Relaxed structures: Li2TlGaSe4

One point defect at a time was put into Li2TlGaSe4: Ga vacancy; Ga-on-Tl antisite. The perfect cell has 64 atoms. Its lattice was held, and the atoms relaxed.

Li2TlGaSe4 (I-4), relaxed in HSE06:
{"group": "I-4", "cell": {"a": 5.943, "c": 11.462}, "sites": [["Ga", "2d", 0, 0.5, 0.75], ["Li", "2a", 0, 0, 0], ["Li", "2c", 0, 0.5, 0.25], ["Se", "8g", 0.2303, 0.252, 0.8671], ["Tl", "2b", 0, 0, 0.5]]}

Li2TlGaSe4 (I-4), relaxed in PBEsol:
{"group": "I-4", "cell": {"a": 5.899, "c": 11.428}, "sites": [["Ga", "2d", 0, 0.5, 0.75], ["Li", "2a", 0, 0, 0], ["Li", "2c", 0, 0.5, 0.25], ["Se", "8g", 0.2292, 0.248, 0.8665], ["Tl", "2b", 0, 0, 0.5]]}

A neutral Ga vacancy in Li2TlGaSe4 (I-4), 64-atom cell, spin-polarized, relaxed in HSE06:
63
Lattice="0 -11.8865 0 -11.8865 0 0 -5.9432 -5.9432 -11.4622" pbc="T T T"
Li -11.903 -11.891 -11.442
Tl -14.84 -8.993 -11.431
Li -11.88 -5.98 -11.388
Li -6.013 -5.994 -11.446
Se -7.39 -13.323 -10.098
Se -16.388 -16.348 -9.984
Se -10.472 -16.356 -9.88
Se -13.243 -13.429 -9.919
Se -16.478 -10.426 -9.914
Se -10.524 -10.408 -9.922
Se -13.271 -7.477 -9.9
Se -7.316 -7.484 -9.9
Se -5.784 -14.691 -8.75
Li -9.085 -6.199 -8.683
Ga -11.896 -14.906 -8.558
Li -14.827 -11.867 -8.607
Li -8.953 -11.9 -8.565
Ga -11.9 -8.954 -8.565
Ga -5.872 -8.905 -8.521
Li -14.894 -6.108 -8.451
Se -7.436 -10.32 -7.266
Se -10.419 -13.525 -7.228
Se -13.375 -10.308 -7.215
Se -10.442 -7.622 -7.17
Se -13.374 -4.391 -7.24
Se -4.376 -13.414 -7.13
Se -4.63 -7.478 -7.138
Tl -6.548 -5.471 -6.13
Li -3.046 -8.844 -5.772
Tl -11.904 -11.901 -5.69
Tl -11.929 -5.986 -5.678
Tl -6.013 -11.819 -5.648
Li -8.87 -8.941 -5.645
Li -2.98 -3.113 -5.624
Li -9.062 -2.939 -5.583
Se -4.44 -4.544 -4.273
Se -13.5 -13.405 -4.196
Se -7.525 -13.429 -4.174
Se -10.271 -10.466 -4.173
Se -4.314 -10.422 -4.19
Se -13.52 -7.452 -4.165
Se -7.537 -7.43 -4.208
Se -10.306 -4.536 -4.158
Ga -2.99 -11.942 -2.855
Li -11.888 -8.94 -2.854
Li -5.978 -8.89 -2.929
Ga -8.898 -6.069 -2.874
Ga -3.06 -5.901 -2.941
Ga -8.918 -11.952 -2.833
Li -5.861 -3.068 -2.847
Li -11.891 -2.997 -2.822
Se -7.381 -10.594 -1.536
Se -1.511 -10.553 -1.525
Se -10.422 -7.348 -1.478
Se -4.509 -7.303 -1.547
Se -7.463 -4.623 -1.522
Se -1.533 -4.602 -1.537
Se -10.383 -1.394 -1.455
Se -4.463 -1.38 -1.48
Tl -3.076 -8.958 -0.109
Tl -8.816 -8.911 -0.103
Li -11.871 -5.883 -0.043
Tl -2.965 -3.004 -0.001

A neutral Ga vacancy in Li2TlGaSe4 (I-4), 64-atom cell, spin-polarized, relaxed in PBEsol:
63
Lattice="0 -11.7981 0 -11.7981 0 0 -5.8991 -5.8991 -11.4282" pbc="T T T"
Li -11.829 -11.805 -11.398
Tl -14.731 -8.928 -11.388
Li -5.971 -5.941 -11.417
Li -11.791 -5.92 -11.347
Se -7.337 -13.206 -10.042
Se -16.24 -16.328 -9.941
Se -13.153 -13.325 -9.886
Se -16.371 -10.366 -9.864
Se -10.452 -10.353 -9.885
Se -13.166 -7.396 -9.86
Se -7.261 -7.403 -9.864
Se -10.392 -16.259 -9.831
Se -5.722 -14.617 -8.703
Li -14.717 -11.788 -8.58
Li -8.946 -6.085 -8.576
Ga -11.81 -14.798 -8.531
Li -8.891 -11.823 -8.536
Ga -11.804 -8.88 -8.537
Ga -5.848 -8.835 -8.492
Li -14.775 -6.074 -8.411
Se -10.319 -13.444 -7.204
Se -13.291 -10.224 -7.2
Se -7.41 -10.238 -7.247
Se -13.302 -4.353 -7.22
Se -4.323 -13.316 -7.093
Se -10.335 -7.564 -7.146
Se -4.625 -7.396 -7.092
Tl -6.477 -5.404 -6.119
Li -3.017 -8.771 -5.772
Tl -11.808 -11.818 -5.669
Tl -11.838 -5.936 -5.653
Li -8.9 -3.01 -5.663
Tl -5.968 -11.736 -5.624
Li -8.801 -8.877 -5.63
Li -2.958 -3.079 -5.612
Se -4.433 -4.5 -4.287
Se -7.483 -13.371 -4.171
Se -13.416 -13.32 -4.173
Se -10.182 -10.366 -4.15
Se -4.269 -10.305 -4.181
Se -7.468 -7.342 -4.235
Se -13.435 -7.42 -4.147
Se -10.213 -4.465 -4.144
Li -5.942 -8.827 -2.947
Ga -8.838 -6.015 -2.866
Ga -3.063 -5.87 -2.942
Ga -8.849 -11.878 -2.833
Ga -2.973 -11.835 -2.843
Li -11.799 -8.872 -2.846
Li -11.804 -2.969 -2.818
Li -5.826 -3.029 -2.843
Se -7.291 -10.525 -1.567
Se -4.526 -7.243 -1.559
Se -1.528 -4.574 -1.559
Se -1.487 -10.463 -1.523
Se -10.357 -7.294 -1.477
Se -7.385 -4.591 -1.528
Se -10.326 -1.379 -1.453
Se -4.465 -1.351 -1.488
Tl -8.766 -8.893 -0.092
Tl -3.061 -8.868 -0.093
Li -11.797 -5.837 -0.046
Tl -2.957 -2.971 -0.003

A neutral Ga vacancy in Li2TlGaSe4 (I-4), 64-atom cell, spin-polarized, relaxed in r2SCAN:
63
Lattice="0 -11.8862 0 -11.8862 0 0 -5.9431 -5.9431 -11.4728" pbc="T T T"
Li -6.011 -5.995 -11.461
Li -11.908 -11.893 -11.447
Tl -14.839 -8.995 -11.437
Li -11.877 -5.976 -11.395
Se -7.395 -13.306 -10.097
Se -16.379 -16.394 -9.992
Se -10.476 -16.364 -9.873
Se -13.24 -13.43 -9.921
Se -16.493 -10.429 -9.909
Se -10.536 -10.412 -9.924
Se -13.263 -7.467 -9.899
Se -7.308 -7.473 -9.9
Se -5.779 -14.704 -8.751
Li -9.055 -6.172 -8.654
Ga -11.896 -14.906 -8.564
Li -14.828 -11.869 -8.615
Li -8.96 -11.9 -8.569
Ga -11.898 -8.949 -8.572
Ga -5.879 -8.9 -8.524
Li -14.892 -6.106 -8.452
Se -7.447 -10.308 -7.277
Se -10.409 -13.54 -7.239
Se -13.38 -10.297 -7.229
Se -10.435 -7.628 -7.179
Se -13.382 -4.379 -7.249
Se -4.371 -13.414 -7.129
Se -4.641 -7.474 -7.136
Tl -6.548 -5.462 -6.148
Li -3.043 -8.841 -5.78
Tl -11.901 -11.902 -5.694
Li -8.871 -8.939 -5.651
Tl -11.93 -5.984 -5.678
Tl -6.016 -11.812 -5.646
Li -2.984 -3.108 -5.63
Li -9.019 -2.979 -5.631
Se -4.448 -4.55 -4.288
Se -13.513 -13.409 -4.192
Se -7.535 -13.444 -4.179
Se -10.257 -10.46 -4.168
Se -4.299 -10.408 -4.187
Se -13.531 -7.46 -4.16
Se -7.536 -7.417 -4.221
Se -10.29 -4.525 -4.16
Ga -3.072 -5.906 -2.95
Ga -2.991 -11.937 -2.854
Li -11.886 -8.941 -2.855
Li -5.978 -8.889 -2.942
Ga -8.897 -6.067 -2.879
Li -5.864 -3.065 -2.854
Ga -8.915 -11.96 -2.839
Li -11.889 -2.996 -2.83
Se -7.366 -10.606 -1.558
Se -4.527 -7.292 -1.558
Se -1.538 -4.61 -1.557
Se -1.507 -10.558 -1.529
Se -10.423 -7.34 -1.485
Se -7.455 -4.633 -1.531
Se -10.387 -1.388 -1.464
Se -4.473 -1.37 -1.492
Tl -3.081 -8.95 -0.106
Tl -8.818 -8.93 -0.104
Li -11.877 -5.879 -0.047
Tl -2.967 -3.001 -0.001

A neutral Ga-on-Tl antisite in Li2TlGaSe4 (I-4), 64-atom cell, relaxed in HSE06:
{"group": "I-4", "cell": {"a": 11.886, "c": 22.924}, "sites": [["Ga", "2b", 0, 0, 0.5], ["Ga", "8g", 0.0002, 0.2505, 0.1246], ["Ga", "8g", 0.0032, 0.7549, 0.6232], ["Li", "2c", 0, 0.5, 0.25], ["Li", "2d", 0, 0.5, 0.75], ["Li", "4e", 0, 0, 0.2497], ["Li", "8g", 0.0006, 0.7525, 0.3778], ["Li", "8g", 0.0011, 0.7495, 0.8746], ["Li", "8g", 0.2471, 0.7522, 0.4992], ["Se", "8g", 0.1124, 0.1255, 0.5607], ["Se", "8g", 0.1131, 0.3692, 0.682], ["Se", "8g", 0.1148, 0.8736, 0.1833], ["Se", "8g", 0.1164, 0.3754, 0.1823], ["Se", "8g", 0.1174, 0.8756, 0.6839], ["Se", "8g", 0.1241, 0.6352, 0.0657], ["Se", "8g", 0.1246, 0.1353, 0.0663], ["Se", "8g", 0.1254, 0.6347, 0.5664], ["Tl", "2a", 0, 0, 0], ["Tl", "4f", 0, 0.5, 0.5004], ["Tl", "8g", 0.2488, 0.7501, 0.2506]]}

A neutral Ga-on-Tl antisite in Li2TlGaSe4 (I-4), 64-atom cell, relaxed in PBEsol:
{"group": "I-4", "cell": {"a": 11.798, "c": 22.856}, "sites": [["Ga", "2b", 0, 0, 0.5], ["Ga", "8g", 0.0001, 0.2506, 0.1245], ["Ga", "8g", 0.0038, 0.7553, 0.6232], ["Li", "2c", 0, 0.5, 0.25], ["Li", "2d", 0, 0.5, 0.75], ["Li", "4e", 0, 0, 0.2497], ["Li", "8g", 0.0013, 0.7525, 0.3783], ["Li", "8g", 0.0013, 0.7493, 0.8742], ["Li", "8g", 0.247, 0.7521, 0.4988], ["Se", "8g", 0.1121, 0.3706, 0.6817], ["Se", "8g", 0.1133, 0.1258, 0.5607], ["Se", "8g", 0.1143, 0.8754, 0.183], ["Se", "8g", 0.1158, 0.3777, 0.1818], ["Se", "8g", 0.1174, 0.8781, 0.6837], ["Se", "8g", 0.1261, 0.6359, 0.0658], ["Se", "8g", 0.1265, 0.1356, 0.0667], ["Se", "8g", 0.1279, 0.6351, 0.5668], ["Tl", "2a", 0, 0, 0], ["Tl", "4f", 0, 0.5, 0.5007], ["Tl", "8g", 0.2485, 0.7499, 0.2507]]}

A neutral Ga-on-Tl antisite in Li2TlGaSe4 (I-4), 64-atom cell, relaxed in r2SCAN:
{"group": "I-4", "cell": {"a": 11.886, "c": 22.946}, "sites": [["Ga", "2b", 0, 0, 0.5], ["Ga", "8g", 0.0002, 0.2506, 0.1246], ["Ga", "8g", 0.0036, 0.7553, 0.623], ["Li", "2c", 0, 0.5, 0.25], ["Li", "2d", 0, 0.5, 0.75], ["Li", "4e", 0, 0, 0.2497], ["Li", "8g", 0.0009, 0.7525, 0.3781], ["Li", "8g", 0.0013, 0.7494, 0.8744], ["Li", "8g", 0.2469, 0.7524, 0.499], ["Se", "8g", 0.112, 0.1257, 0.5606], ["Se", "8g", 0.112, 0.3693, 0.6815], ["Se", "8g", 0.114, 0.8741, 0.183], ["Se", "8g", 0.1156, 0.3762, 0.1819], ["Se", "8g", 0.1168, 0.8765, 0.6836], ["Se", "8g", 0.1246, 0.6361, 0.0659], ["Se", "8g", 0.1253, 0.1361, 0.0666], ["Se", "8g", 0.1262, 0.6355, 0.5667], ["Tl", "2a", 0, 0, 0], ["Tl", "4f", 0, 0.5, 0.5005], ["Tl", "8g", 0.2487, 0.75, 0.2506]]}
